Relaxed structures from a DFT study of interstitial K in La2O3 (P-3m1)

They can include metastable forms and reference structures, such as a clean host or a free molecule. Learned potentials proposed many of the starting structures, and made any amorphous part.

A periodic cell (KLa24O36, charge +1), relaxed in r2SCAN:
61
Lattice="7.8705 0 -6.1266 -3.9353 6.8161 -6.1266 3.9353 6.8161 6.1266" pbc="T T T"
K 3.937 6.82 -9.203
O 1.943 5.654 -8.278
O 5.942 5.671 -8.281
O 3.925 9.129 -8.279
La 3.941 4.393 -7.557
La 1.833 8.028 -7.557
La 6.036 8.035 -7.556
O 5.909 3.412 -6.125
O 0.002 6.814 -6.126
O 3.94 6.816 -6.1
O 5.902 10.226 -6.128
La 7.866 2.435 -4.702
La -1.826 5.605 -4.704
La 5.772 12.412 -4.702
La 3.924 2.242 -4.591
La 2.01 5.697 -4.631
La 5.868 5.712 -4.629
La 3.929 9.046 -4.629
La -0.023 9.112 -4.592
La 7.904 9.098 -4.592
O 5.862 1.148 -3.978
O 0.062 4.532 -3.984
O 3.94 4.532 -3.966
O 7.851 4.605 -3.982
O -1.938 7.981 -3.984
O 1.955 7.957 -3.969
O 5.914 7.964 -3.966
O 3.897 11.316 -3.982
O 7.883 11.322 -3.98
O -0.006 2.286 -2.162
O 1.98 5.708 -2.183
O 5.875 5.68 -2.182
O 9.832 5.669 -2.164
O 3.951 9.068 -2.183
O 1.981 12.499 -2.16
O 3.874 2.285 -2.143
O 7.893 9.035 -2.145
O 0.04 9.136 -2.147
La 1.923 1.124 -1.5
La 7.838 4.538 -1.537
La 0.011 4.579 -1.538
La 3.921 4.568 -1.513
La 5.895 7.932 -1.513
La 9.873 7.921 -1.502
La 1.993 7.957 -1.515
La 3.961 11.34 -1.535
La 0.01 11.406 -1.499
O 5.828 3.365 -0.054
O -0.003 6.908 -0.055
O 5.979 10.182 -0.052
O 7.871 6.727 0.048
O 3.937 6.819 0
O 2.047 10.268 0.05
O 1.885 3.456 0.052
La 1.98 5.702 1.51
La 5.88 5.68 1.511
La 3.95 9.068 1.511
O 3.923 4.566 2.18
O 5.891 7.93 2.181
O 1.994 7.953 2.179
O 3.929 6.816 6.094

A periodic cell (KLa24O36, charge -1), relaxed in r2SCAN:
61
Lattice="7.8705 0 -6.1266 -3.9353 6.8161 -6.1266 3.9353 6.8161 6.1266" pbc="T T T"
O 2.11 5.626 -8.258
O 5.904 5.654 -8.345
O 3.882 9.095 -8.283
La 4.017 4.488 -7.655
La 1.842 7.904 -7.708
La 5.765 8.008 -7.614
O 6.036 3.407 -6.228
O 0.024 6.81 -6.16
O 5.84 10.119 -6.235
O 2.072 3.43 -6.094
O 4.013 6.747 -6.108
O 7.864 6.826 -6.111
O 7.828 13.53 -6.096
La -2.157 5.595 -4.768
La 2.131 5.566 -4.765
La 0.014 9.297 -4.767
La 7.901 2.287 -4.641
La 5.948 5.697 -4.635
La 7.854 9.045 -4.635
La 3.921 9.059 -4.646
La 5.814 12.562 -4.556
La 3.922 2.166 -4.548
O -2 7.964 -4.056
O 6.002 1.208 -4
O 0.004 4.507 -4.038
O 4.011 4.536 -3.985
O 5.896 7.948 -3.952
O 1.998 7.976 -4.037
O 3.947 11.244 -4.007
O 7.822 11.303 -3.989
O 7.876 4.555 -3.949
K -0.001 6.817 -3.209
O 0.024 2.228 -2.157
O 1.991 5.703 -2.209
O 5.927 5.738 -2.18
O 9.775 5.684 -2.177
O 7.903 9.047 -2.178
O -0.031 9.101 -2.223
O 3.963 9.137 -2.169
O 3.903 2.427 -2.112
O 1.849 12.404 -2.116
La 2.07 1.055 -1.574
La 3.961 11.498 -1.58
La 0.028 4.401 -1.486
La 7.833 4.547 -1.497
La 3.951 4.652 -1.527
La 9.859 7.927 -1.494
La 5.919 7.992 -1.499
La 2.08 8.057 -1.489
La -0.098 11.323 -1.533
O 3.881 6.943 -0.103
O 1.982 3.521 0.029
O 5.83 3.494 0.033
O 7.861 6.824 0.013
O 1.856 10.191 0.018
La 1.931 5.72 1.495
La 3.914 9.113 1.484
La 6 5.732 1.576
O 3.908 4.624 2.131
O 5.795 8.011 2.141
O 1.962 7.965 2.179

A periodic cell (KLa24O36, atomic moments summing to 0.5 μB), relaxed in r2SCAN:
61
Lattice="7.8705 0 -6.1266 -3.9353 6.8161 -6.1266 3.9353 6.8161 6.1266" pbc="T T T"
O 2.064 5.644 -8.276
O 5.896 5.654 -8.335
O 3.874 9.095 -8.281
La 3.999 4.497 -7.664
La 1.875 7.917 -7.682
La 5.767 8.013 -7.604
O 6.013 3.397 -6.218
O 0.015 6.815 -6.164
O 5.839 10.141 -6.222
O 2.068 3.437 -6.094
O 3.99 6.768 -6.119
O 7.865 6.824 -6.116
O 7.836 13.53 -6.096
La -2.138 5.594 -4.751
La 0.006 9.284 -4.751
La 2.127 5.583 -4.747
La 3.931 2.209 -4.585
La 7.885 2.273 -4.629
La 5.947 5.699 -4.641
La 7.859 9.045 -4.64
La 3.923 9.081 -4.63
La 5.845 12.537 -4.587
O 5.958 1.172 -3.982
O 0.007 4.503 -4.028
O 4.008 4.534 -3.994
O 7.875 4.544 -3.96
O -2.008 7.968 -4.04
O 2.002 7.984 -4.027
O 5.892 7.952 -3.961
O 3.934 11.3 -3.985
O 7.822 11.308 -3.995
K -0.001 6.819 -3.189
O 0.028 2.221 -2.151
O 1.996 5.697 -2.202
O 5.924 5.728 -2.187
O 9.786 5.682 -2.186
O -0.026 9.112 -2.212
O 3.967 9.146 -2.156
O 7.896 9.053 -2.186
O 3.918 2.379 -2.141
O 1.886 12.436 -2.143
La 2.046 1.077 -1.553
La 3.951 11.465 -1.555
La 0.018 4.403 -1.475
La 3.947 4.631 -1.539
La 7.842 4.551 -1.511
La 9.846 7.93 -1.511
La 2.083 8.048 -1.475
La 5.92 7.979 -1.512
La -0.079 11.333 -1.541
O 3.899 6.926 -0.091
O 1.979 3.49 0.012
O 5.829 3.49 0.032
O 7.863 6.822 0.012
O 1.888 10.203 0.008
La 1.929 5.717 1.487
La 5.963 5.717 1.543
La 3.931 9.105 1.498
O 3.91 4.62 2.127
O 1.969 7.965 2.168
O 5.848 7.991 2.151

A periodic cell (KLa24O36, charge -1), relaxed in r2SCAN:
61
Lattice="7.8705 0 -6.1266 -3.9353 6.8161 -6.1266 3.9353 6.8161 6.1266" pbc="T T T"
O 1.994 5.82 -8.325
O 5.934 5.809 -8.3
O 3.935 9.084 -8.3
La 3.963 4.585 -7.748
La 1.956 8.008 -7.609
La 5.924 7.986 -7.645
O 2.033 3.702 -6.301
O 6.047 3.359 -6.201
O 7.801 6.81 -6.177
O 5.912 10.225 -6.181
O 0.043 6.545 -6.058
O 3.989 6.866 -6.082
O 2.185 10.384 -6.07
La 4.105 2.258 -5.257
La 2.03 5.695 -4.716
La 0.029 9.087 -4.684
La 5.901 5.761 -4.604
La 3.949 9.146 -4.599
La 5.894 12.598 -4.627
La 7.794 2.339 -4.548
La -1.909 5.433 -4.527
La 7.885 9.131 -4.527
O -1.976 7.925 -4.204
O 0.185 4.414 -4
O 4.077 4.407 -3.999
O 1.963 7.974 -4.031
O 7.733 11.392 -3.963
O 5.703 1.3 -3.893
O 7.772 4.567 -3.887
O 5.883 8.011 -3.89
O 3.969 11.394 -3.892
K 2.239 2.985 -3.097
O 0.212 1.949 -2.272
O 9.899 5.579 -2.298
O -0.018 9.087 -2.258
O 2.008 5.593 -2.245
O 1.959 12.609 -2.172
O 5.904 5.761 -2.107
O 3.841 9.099 -2.099
O 7.811 9.016 -1.879
La 9.928 7.894 -1.702
La -0.121 4.401 -1.575
La 1.888 7.842 -1.563
La -0.007 11.331 -1.553
La 7.917 4.587 -1.479
La 4.015 11.413 -1.499
La 4.035 4.669 -1.417
La 5.78 7.997 -1.428
O 3.854 2.273 -1.318
La 1.881 0.916 -0.883
O 3.726 6.723 -0.142
O 8.138 6.693 -0.053
O 11.667 6.732 -0.017
O 1.871 10.198 0.04
O 1.605 3.455 0.076
O 5.945 7.995 1.326
La 1.888 5.55 1.408
La 3.692 9.028 1.403
La 5.96 5.698 1.536
O 3.98 4.511 2.044
O 1.869 7.76 2.059

A periodic cell (KLa48O72, charge +1), relaxed in r2SCAN:
121
Lattice="-11.8058 -6.8161 0 0 -13.6322 0 -7.8705 0 12.2532" pbc="T T T"
O -9.909 -17.003 0.017
O -3.932 -13.712 0.017
O -9.77 -10.182 0.016
O -1.903 -10.183 0.015
O -7.867 -6.893 0.015
O -3.935 -6.816 0.008
O -2.035 -3.374 0.015
La -11.807 -18.019 1.427
La -9.702 -8.032 1.427
La -2.103 -1.214 1.426
La -5.92 -14.772 1.502
La -9.832 -14.75 1.5
La -11.806 -11.364 1.5
La -7.858 -11.373 1.5
La -3.937 -11.357 1.5
La -5.878 -7.953 1.503
La -1.979 -7.931 1.504
La -3.949 -4.564 1.504
La -7.867 -4.544 1.499
O -2.005 -12.474 2.129
O -11.806 -9.132 2.13
O -9.801 -5.658 2.128
O -11.808 -15.854 2.181
O -7.878 -15.901 2.155
O -9.831 -12.492 2.156
O -5.902 -12.504 2.155
O -7.825 -9.109 2.18
O -3.927 -9.087 2.167
O -5.906 -5.686 2.166
O -1.972 -5.674 2.166
O -3.976 -2.299 2.182
K -11.806 -6.816 3.061
O -11.803 -11.409 3.942
O -3.98 -11.336 3.943
O -7.83 -4.516 3.941
O -11.806 -18.132 3.994
O -13.78 -14.772 3.967
O -9.832 -14.774 3.958
O -5.899 -14.759 3.957
O -7.879 -11.358 3.957
O -13.811 -7.974 3.994
O -9.802 -7.972 3.993
O -5.901 -7.939 3.967
O -3.927 -4.547 3.968
La -11.805 -15.9 4.624
La -7.855 -15.883 4.618
La -13.778 -12.514 4.624
La -9.827 -12.516 4.619
La -5.927 -12.494 4.618
La -7.867 -9.083 4.62
La -3.947 -9.073 4.624
La -5.885 -5.67 4.624
La -3.938 -2.273 4.624
La -13.91 -19.233 4.695
La -11.805 -9.245 4.696
La -9.703 -5.6 4.695
O -13.84 -17.083 6.107
O -15.742 -13.632 6.131
O -11.798 -13.635 6.15
O -7.869 -13.632 6.113
O -3.939 -13.554 6.108
O -13.702 -10.259 6.107
O -9.901 -10.262 6.107
O -5.91 -10.228 6.149
O -11.806 -6.815 6.149
O -7.873 -6.734 6.105
O -9.77 -3.443 6.108
O -5.906 -3.397 6.152
La -13.784 -14.767 7.63
La -9.839 -14.771 7.638
La -15.737 -11.369 7.631
La -7.873 -11.357 7.638
La -13.75 -7.942 7.63
La -9.858 -7.935 7.629
La -5.895 -7.944 7.632
La -11.809 -4.57 7.629
La -5.9 -1.134 7.638
La -15.776 -18.164 7.667
La -11.797 -11.396 7.666
La -7.843 -4.519 7.667
O -15.747 -15.899 8.308
O -11.814 -15.926 8.254
O -13.774 -12.505 8.306
O -9.82 -12.513 8.31
O -5.926 -12.502 8.311
O -15.719 -9.084 8.254
O -11.803 -9.104 8.291
O -7.884 -9.069 8.254
O -13.789 -5.674 8.292
O -9.825 -5.669 8.291
O -5.894 -5.676 8.307
O -7.865 -2.248 8.312
O -15.764 -18.179 10.123
O -17.708 -14.76 10.07
O -13.781 -14.772 10.07
O -9.852 -14.778 10.084
O -15.734 -11.366 10.068
O -11.792 -11.379 10.121
O -7.873 -11.344 10.085
O -17.694 -7.959 10.085
O -13.75 -7.945 10.065
O -9.857 -7.935 10.064
O -11.812 -4.568 10.064
O -7.861 -4.523 10.122
La -17.733 -19.324 10.745
La -15.745 -15.894 10.745
La -11.832 -15.931 10.709
La -17.698 -12.499 10.745
La -13.781 -12.504 10.743
La -9.817 -12.512 10.746
La -15.706 -9.099 10.707
La -11.804 -9.091 10.738
La -7.88 -9.051 10.709
La -13.777 -5.681 10.738
La -9.837 -5.677 10.736
La -7.869 -2.246 10.747
O -13.772 -17.047 12.225
O -15.74 -13.631 12.246
O -7.872 -13.632 12.228
O -13.768 -10.219 12.226
O -7.879 -6.813 12.226

A periodic cell (KLa48O72, atomic moments summing to 0.5 μB), relaxed in r2SCAN:
121
Lattice="-11.8058 -6.8161 0 0 -13.6322 0 -7.8705 0 12.2532" pbc="T T T"
O -11.804 -6.902 0
La -9.98 -8.032 1.409
La -5.763 -8.03 1.401
La -7.865 -4.382 1.405
La -11.806 -18.176 1.481
La -5.893 -14.751 1.484
La -9.851 -14.745 1.485
La -11.817 -11.382 1.486
La -7.87 -11.362 1.48
La -3.922 -11.375 1.478
La -1.941 -7.953 1.488
La -3.932 -4.543 1.477
La -1.984 -1.137 1.482
O -11.802 -15.907 2.145
O -9.842 -12.491 2.144
O -5.904 -12.492 2.132
O -1.968 -12.5 2.132
O -7.875 -9.127 2.101
O -9.874 -5.66 2.104
O -5.871 -5.659 2.096
O -1.973 -5.683 2.143
O -3.941 -2.272 2.132
O -7.877 -15.849 2.161
O -11.855 -9.118 2.163
O -3.892 -9.115 2.159
K -7.871 -6.815 3.025
O -11.849 -18.151 3.924
O -5.901 -14.771 3.939
O -7.866 -11.413 3.922
O -3.939 -11.358 3.938
O -13.771 -7.949 3.94
O -3.891 -4.513 3.92
O -13.774 -14.763 3.952
O -9.839 -14.77 3.952
O -11.803 -11.361 3.951
O -9.868 -7.971 3.98
O -5.871 -7.969 3.971
O -7.868 -4.507 3.974
La -13.8 -19.312 4.596
La -11.821 -15.891 4.603
La -7.872 -15.903 4.602
La -13.761 -12.492 4.601
La -9.847 -12.51 4.599
La -5.892 -12.518 4.597
La -11.81 -9.089 4.604
La -3.937 -9.087 4.601
La -3.927 -2.249 4.597
La -7.876 -9.244 4.672
La -9.973 -5.603 4.675
La -5.769 -5.601 4.668
O -9.903 -17.081 6.084
O -13.78 -17.049 6.127
O -11.806 -13.631 6.113
O -7.862 -13.634 6.128
O -3.937 -13.629 6.094
O -9.772 -10.263 6.084
O -5.965 -10.263 6.085
O -13.778 -10.215 6.125
O -7.867 -6.814 6.126
O -11.814 -6.744 6.089
O -3.945 -6.734 6.083
O -5.838 -3.442 6.088
La -15.743 -18.172 7.622
La -13.764 -14.76 7.609
La -9.848 -14.767 7.615
La -11.801 -11.371 7.613
La -7.859 -11.393 7.649
La -13.767 -7.948 7.624
La -9.813 -7.94 7.606
La -5.927 -7.935 7.606
La -7.871 -4.571 7.607
La -5.902 -1.137 7.62
La -15.713 -11.331 7.651
La -11.836 -4.537 7.651
O -15.758 -15.883 8.228
O -11.787 -9.091 8.229
O -7.884 -2.291 8.23
O -11.817 -15.905 8.283
O -13.774 -12.491 8.281
O -9.836 -12.504 8.284
O -5.889 -12.514 8.29
O -15.736 -9.061 8.289
O -7.873 -9.102 8.269
O -13.806 -5.683 8.291
O -9.849 -5.673 8.267
O -5.893 -5.672 8.27
O -13.776 -14.758 10.048
O -17.726 -14.748 10.044
O -11.796 -11.361 10.05
O -9.806 -7.949 10.043
O -7.877 -4.57 10.046
O -15.74 -18.162 10.07
O -9.841 -14.773 10.051
O -7.856 -11.381 10.108
O -15.729 -11.34 10.108
O -17.72 -7.957 10.068
O -13.765 -7.958 10.07
O -11.826 -4.539 10.108
La -17.687 -19.328 10.728
La -15.755 -15.868 10.683
La -11.813 -15.892 10.722
La -17.711 -12.493 10.719
La -13.765 -12.496 10.72
La -9.85 -12.505 10.725
La -15.743 -9.06 10.727
La -11.775 -9.096 10.684
La -7.87 -9.092 10.718
La -13.799 -5.692 10.729
La -9.846 -5.683 10.713
La -7.901 -2.299 10.685
O -13.846 -16.993 12.25
O -15.749 -13.631 12.208
O -11.807 -13.632 12.224
O -17.782 -10.188 12.248
O -9.835 -10.218 12.209
O -11.796 -6.894 12.246
O -15.744 -6.817 12.207
O -7.872 -6.816 12.242
O -9.836 -3.416 12.209
O -17.641 -16.997 12.252
O -13.704 -10.182 12.251

A periodic cell (KLa24O36, charge +1), relaxed in r2SCAN:
61
Lattice="7.8705 0 -6.1266 -3.9353 6.8161 -6.1266 3.9353 6.8161 6.1266" pbc="T T T"
O 1.978 5.677 -8.287
O 5.874 5.651 -8.28
O 3.875 9.099 -8.273
La 3.956 4.52 -7.664
La 1.926 7.935 -7.623
La 5.768 8.026 -7.554
O 5.97 3.366 -6.176
O 0.004 6.815 -6.15
O 5.828 10.182 -6.177
O 2.041 3.445 -6.082
O 3.934 6.814 -6.128
O 7.867 6.819 -6.107
O 7.864 13.543 -6.082
La -2.103 5.596 -4.706
La 2.102 5.606 -4.705
La -0.005 9.245 -4.705
La 7.857 2.241 -4.593
La 3.945 2.251 -4.616
La 5.941 5.696 -4.633
La 7.861 9.043 -4.634
La 3.913 9.113 -4.592
La 5.88 12.496 -4.617
O 0.011 4.501 -3.979
O 3.993 4.533 -3.983
O 7.87 4.531 -3.969
O -2.009 7.962 -3.984
O 1.995 7.981 -3.981
O 5.888 7.953 -3.968
O 7.829 11.312 -3.983
O 5.887 1.112 -3.945
O 3.922 11.384 -3.943
K -0.003 6.816 -3.075
O 3.932 2.285 -2.158
O 2.004 5.673 -2.151
O 5.915 5.702 -2.186
O 9.808 5.68 -2.187
O -0.012 9.127 -2.155
O 7.881 9.066 -2.186
O 1.958 12.49 -2.159
O 0.019 2.213 -2.142
O 3.973 9.136 -2.143
La 2.003 1.109 -1.495
La 3.945 4.577 -1.537
La 7.857 4.563 -1.512
La 9.823 7.933 -1.514
La 5.923 7.952 -1.513
La -0.035 11.355 -1.539
La 3.941 11.406 -1.495
La 0 4.39 -1.429
La 2.096 8.032 -1.428
O 1.967 3.412 -0.001
O 5.833 3.455 0.047
O 7.868 6.815 -0.001
O 3.937 6.898 -0.049
O 1.961 10.226 0.001
La 1.926 5.707 1.492
La 5.913 5.699 1.511
La 3.964 9.091 1.535
O 3.911 4.602 2.141
O 1.972 7.961 2.158
O 5.927 7.951 2.184

A periodic cell (KLa24O36, charge +1), relaxed in HSE06:
61
Lattice="7.8705 0 -6.1266 -3.9353 6.8161 -6.1266 3.9353 6.8161 6.1266" pbc="T T T"
K 3.937 6.819 -9.201
O 1.943 5.653 -8.281
O 5.942 5.673 -8.283
O 3.925 9.128 -8.282
La 3.942 4.388 -7.56
La 1.829 8.033 -7.561
La 6.04 8.036 -7.558
O 5.909 3.415 -6.127
O 0.005 6.812 -6.127
O 3.938 6.816 -6.102
O 5.903 10.227 -6.128
La 7.863 2.438 -4.7
La -1.821 5.604 -4.698
La 5.764 12.414 -4.701
La 3.93 2.245 -4.583
La 2.014 5.704 -4.621
La 5.86 5.71 -4.623
La 3.933 9.039 -4.622
La -0.02 9.112 -4.585
La 7.9 9.094 -4.581
O 5.863 1.146 -3.974
O 0.068 4.534 -3.985
O 3.937 4.533 -3.965
O 7.847 4.609 -3.983
O -1.939 7.983 -3.981
O 1.958 7.959 -3.966
O 5.913 7.96 -3.965
O 3.896 11.31 -3.983
O 7.882 11.323 -3.978
O 0.001 2.286 -2.164
O 1.984 5.704 -2.182
O 5.877 5.686 -2.183
O 9.828 5.675 -2.164
O 3.945 9.067 -2.183
O 1.981 12.492 -2.162
O 3.869 2.282 -2.143
O 7.896 9.031 -2.143
O 0.039 9.141 -2.147
La 1.922 1.114 -1.506
La 7.839 4.538 -1.547
La 0.01 4.577 -1.549
La 3.929 4.563 -1.522
La 5.891 7.941 -1.523
La 9.882 7.926 -1.504
La 1.987 7.954 -1.521
La 3.959 11.337 -1.545
La 0.004 11.413 -1.512
O 5.831 3.367 -0.05
O -0.002 6.905 -0.052
O 1.887 3.457 0.048
O 7.867 6.73 0.044
O 3.937 6.817 -0.002
O 5.98 10.183 -0.048
O 2.042 10.269 0.048
La 1.981 5.698 1.52
La 5.883 5.683 1.52
La 3.944 9.07 1.517
O 3.926 4.567 2.177
O 5.891 7.933 2.18
O 1.993 7.951 2.181
O 3.932 6.813 6.098

A periodic cell (KLa24O36, net moment 1 μB), relaxed in HSE06:
61
Lattice="7.8705 0 -6.1266 -3.9353 6.8161 -6.1266 3.9353 6.8161 6.1266" pbc="T T T"
O 2.067 5.649 -8.277
O 5.895 5.658 -8.337
O 3.872 9.092 -8.28
La 4.002 4.501 -7.672
La 1.865 7.918 -7.694
La 5.766 8.016 -7.604
O 6.013 3.399 -6.221
O 0.01 6.816 -6.17
O 5.838 10.14 -6.222
O 2.072 3.442 -6.093
O 3.99 6.774 -6.117
O 7.867 6.823 -6.114
O 7.839 13.526 -6.094
La -2.14 5.592 -4.745
La 2.128 5.582 -4.746
La 0.006 9.286 -4.745
La 3.927 2.204 -4.578
La 7.882 2.275 -4.621
La 5.945 5.703 -4.632
La 7.863 9.043 -4.632
La 3.925 9.083 -4.621
La 5.844 12.542 -4.58
O 5.956 1.176 -3.983
O 0.007 4.501 -4.025
O 4.007 4.532 -3.996
O 7.871 4.543 -3.958
O -2.011 7.968 -4.034
O 2.002 7.986 -4.024
O 5.894 7.957 -3.958
O 3.94 11.3 -3.984
O 7.82 11.307 -3.996
K -0.002 6.82 -3.188
O 0.032 2.22 -2.153
O 1.993 5.694 -2.209
O 5.922 5.727 -2.186
O 9.789 5.681 -2.186
O -0.023 9.111 -2.214
O 3.965 9.15 -2.155
O 7.897 9.055 -2.185
O 3.912 2.379 -2.144
O 1.888 12.433 -2.145
La 2.05 1.071 -1.565
La 3.955 11.473 -1.566
La 0.017 4.4 -1.478
La 3.943 4.631 -1.546
La 7.84 4.551 -1.518
La 9.85 7.93 -1.518
La 2.086 8.047 -1.478
La 5.919 7.981 -1.517
La -0.076 11.33 -1.547
O 3.895 6.925 -0.094
O 1.976 3.486 0.013
O 5.824 3.49 0.034
O 7.866 6.822 0.012
O 1.894 10.2 0.01
La 1.928 5.713 1.495
La 5.97 5.716 1.549
La 3.931 9.102 1.505
O 3.912 4.621 2.129
O 5.845 7.986 2.149
O 1.972 7.96 2.169

A periodic cell (KLa24O36, charge -1), relaxed in HSE06:
61
Lattice="7.8705 0 -6.1266 -3.9353 6.8161 -6.1266 3.9353 6.8161 6.1266" pbc="T T T"
O 5.905 5.658 -8.354
O 3.881 9.091 -8.283
O 2.121 5.632 -8.25
La 4.025 4.488 -7.661
La 1.826 7.904 -7.721
La 5.763 8.006 -7.619
O 6.047 3.417 -6.236
O 0.018 6.812 -6.168
O 5.843 10.105 -6.24
O 2.074 3.434 -6.095
O 4.024 6.746 -6.099
O 7.865 6.824 -6.11
O 7.83 13.526 -6.096
La -2.162 5.592 -4.764
La 2.136 5.564 -4.764
La 0.016 9.305 -4.764
La 7.901 2.292 -4.634
La 5.947 5.698 -4.622
La 7.857 9.043 -4.623
La 3.927 9.058 -4.636
La 3.916 2.157 -4.539
La 5.809 12.575 -4.542
O -2.004 7.966 -4.055
O 6.001 1.219 -4.005
O 0.004 4.504 -4.042
O 4.012 4.534 -3.986
O 2 7.98 -4.039
O 3.957 11.241 -4.009
O 7.82 11.302 -3.987
O 7.873 4.554 -3.942
O 5.9 7.95 -3.944
K -0.002 6.818 -3.221
O 0.029 2.228 -2.159
O 1.988 5.702 -2.222
O 5.927 5.737 -2.173
O 9.778 5.683 -2.172
O 7.902 9.046 -2.172
O -0.028 9.101 -2.232
O 3.959 9.142 -2.164
O 3.896 2.433 -2.109
O 1.848 12.394 -2.111
La 2.079 1.043 -1.59
La 3.965 11.513 -1.592
La 0.029 4.4 -1.493
La 7.832 4.541 -1.501
La 3.944 4.658 -1.535
La 9.864 7.929 -1.502
La 5.913 7.995 -1.501
La 2.079 8.057 -1.494
La -0.099 11.315 -1.538
O 3.866 6.944 -0.109
O 1.978 3.53 0.033
O 5.827 3.497 0.033
O 7.863 6.824 0.016
O 1.85 10.182 0.027
La 1.93 5.717 1.504
La 3.908 9.11 1.489
La 6.016 5.731 1.589
O 3.908 4.626 2.135
O 5.786 8.005 2.132
O 1.963 7.959 2.183

A periodic cell (KLa24O36, net moment 1 μB), relaxed in HSE06:
61
Lattice="7.8705 0 -6.1266 -3.9353 6.8161 -6.1266 3.9353 6.8161 6.1266" pbc="T T T"
K 3.94 6.854 -9.265
O 1.938 5.659 -8.312
O 5.947 5.705 -8.304
O 3.927 9.097 -8.208
La 3.957 4.397 -7.567
La 1.838 8.015 -7.576
La 6.032 8.036 -7.575
O 5.76 3.401 -6.15
O 0.005 6.801 -6.145
O 3.928 6.791 -6.078
O 5.925 10.216 -6.106
La 7.86 2.488 -4.799
La -1.81 5.606 -4.691
La 5.769 12.411 -4.701
La 3.941 2.249 -4.6
La 2.015 5.708 -4.625
La 5.872 5.685 -4.612
La 3.927 9.03 -4.643
La -0.034 9.145 -4.596
La 7.896 9.091 -4.592
O 5.867 1.134 -4.004
O 0.07 4.52 -3.99
O 3.923 4.531 -3.96
O 5.906 7.943 -3.979
O -1.932 7.983 -4.003
O 1.951 7.967 -3.976
O 3.897 11.306 -3.999
O 7.898 11.319 -3.989
O 7.853 4.6 -3.868
O 3.887 2.266 -2.164
O 1.981 5.73 -2.205
O 5.865 5.684 -2.167
O 7.872 9.023 -2.18
O 3.951 9.065 -2.208
O 2 12.488 -2.165
O 0.001 2.297 -2.079
O 9.822 5.678 -2.138
O 0.038 9.145 -2.141
La 1.947 1.107 -1.498
La 3.9 4.543 -1.506
La 7.823 4.52 -1.519
La 0.018 4.609 -1.513
La 5.887 7.929 -1.523
La 9.853 7.926 -1.494
La 1.993 7.964 -1.525
La 3.972 11.327 -1.543
La 0.006 11.426 -1.49
O 5.945 10.17 -0.065
O 0.008 13.582 -0.054
O 5.81 3.37 -0.04
O 2.049 3.489 0.025
O 3.932 6.843 0.012
O 0.017 6.895 -0.043
O 2.068 10.245 0.045
O 7.857 6.741 0.051
La 1.961 5.697 1.536
La 5.88 5.688 1.519
La 3.949 9.067 1.538
O 3.927 4.598 2.204
O 1.998 7.95 2.204
O 5.885 7.928 2.205

A periodic cell (KLa24O36, charge +1), relaxed in DD-RSH-CAM:
61
Lattice="7.8705 0 -6.1266 -3.9353 6.8161 -6.1266 3.9353 6.8161 6.1266" pbc="T T T"
K 3.937 6.819 -9.201
O 1.946 5.654 -8.287
O 5.941 5.676 -8.288
O 3.922 9.125 -8.287
La 3.941 4.39 -7.564
La 1.83 8.029 -7.563
La 6.038 8.036 -7.563
O 5.908 3.413 -6.126
O 0.003 6.813 -6.127
O 3.939 6.817 -6.093
O 5.901 10.226 -6.128
La 7.866 2.437 -4.696
La -1.824 5.604 -4.696
La 5.768 12.413 -4.696
La 3.927 2.242 -4.578
La 2.014 5.7 -4.617
La 5.864 5.712 -4.616
La 3.93 9.041 -4.616
La -0.023 9.112 -4.578
La 7.903 9.098 -4.577
O 5.864 1.145 -3.97
O 0.065 4.535 -3.982
O 3.94 4.532 -3.961
O 7.847 4.606 -3.981
O -1.941 7.982 -3.975
O 1.956 7.956 -3.962
O 5.913 7.964 -3.96
O 3.897 11.312 -3.982
O 7.884 11.325 -3.972
O -0.003 2.286 -2.168
O 1.982 5.707 -2.184
O 5.876 5.683 -2.184
O 9.83 5.672 -2.169
O 3.949 9.067 -2.184
O 1.981 12.495 -2.168
O 3.873 2.283 -2.145
O 7.895 9.033 -2.146
O 0.039 9.139 -2.148
La 7.838 4.537 -1.552
La 0.01 4.578 -1.552
La 3.961 11.339 -1.552
La 1.922 1.119 -1.513
La 3.925 4.566 -1.522
La 5.894 7.935 -1.521
La 9.878 7.923 -1.514
La 1.99 7.955 -1.522
La 0.007 11.41 -1.513
O 5.825 3.36 -0.054
O -0.005 6.914 -0.055
O 5.987 10.182 -0.053
O 7.873 6.722 0.048
O 3.936 6.818 0
O 1.881 3.457 0.051
O 2.05 10.275 0.05
La 1.979 5.7 1.519
La 5.883 5.681 1.519
La 3.948 9.07 1.519
O 3.923 4.568 2.18
O 5.891 7.93 2.182
O 1.995 7.953 2.181
O 3.931 6.816 6.088

A periodic cell (KLa24O36, net moment 1 μB), relaxed in DD-RSH-CAM:
61
Lattice="7.8705 0 -6.1266 -3.9353 6.8161 -6.1266 3.9353 6.8161 6.1266" pbc="T T T"
O 2.069 5.65 -8.279
O 5.899 5.659 -8.343
O 3.873 9.092 -8.282
La 4.004 4.503 -7.678
La 1.863 7.918 -7.701
La 5.765 8.015 -7.607
O 6.02 3.401 -6.223
O 0.01 6.816 -6.176
O 5.837 10.132 -6.224
O 2.075 3.446 -6.092
O 3.992 6.772 -6.115
O 7.867 6.823 -6.109
O 7.841 13.521 -6.093
La -2.142 5.591 -4.741
La 2.13 5.582 -4.743
La 0.006 9.288 -4.742
La 3.926 2.204 -4.574
La 7.884 2.275 -4.614
La 5.946 5.703 -4.624
La 7.862 9.042 -4.624
La 3.924 9.081 -4.615
La 5.845 12.543 -4.576
O 5.958 1.177 -3.986
O 0.008 4.504 -4.022
O 4.007 4.533 -3.994
O 7.871 4.543 -3.954
O -2.009 7.966 -4.029
O 1.999 7.985 -4.02
O 5.894 7.957 -3.953
O 3.941 11.298 -3.986
O 7.821 11.306 -3.993
K -0.002 6.82 -3.191
O 0.033 2.221 -2.155
O 1.99 5.697 -2.215
O 5.92 5.728 -2.185
O 9.79 5.679 -2.185
O -0.024 9.107 -2.219
O 3.964 9.15 -2.157
O 7.898 9.056 -2.184
O 3.911 2.381 -2.145
O 1.887 12.431 -2.146
La 2.05 1.07 -1.573
La 3.94 4.632 -1.552
La -0.076 11.327 -1.553
La 3.956 11.474 -1.574
La 0.019 4.399 -1.482
La 7.839 4.55 -1.521
La 9.851 7.929 -1.522
La 2.085 8.048 -1.482
La 5.918 7.983 -1.52
O 3.889 6.93 -0.097
O 1.976 3.49 0.014
O 5.818 3.491 0.035
O 7.866 6.822 0.014
O 1.891 10.199 0.012
La 1.927 5.713 1.502
La 3.93 9.104 1.511
La 5.97 5.715 1.553
O 3.91 4.62 2.131
O 5.843 7.987 2.146
O 1.972 7.96 2.172
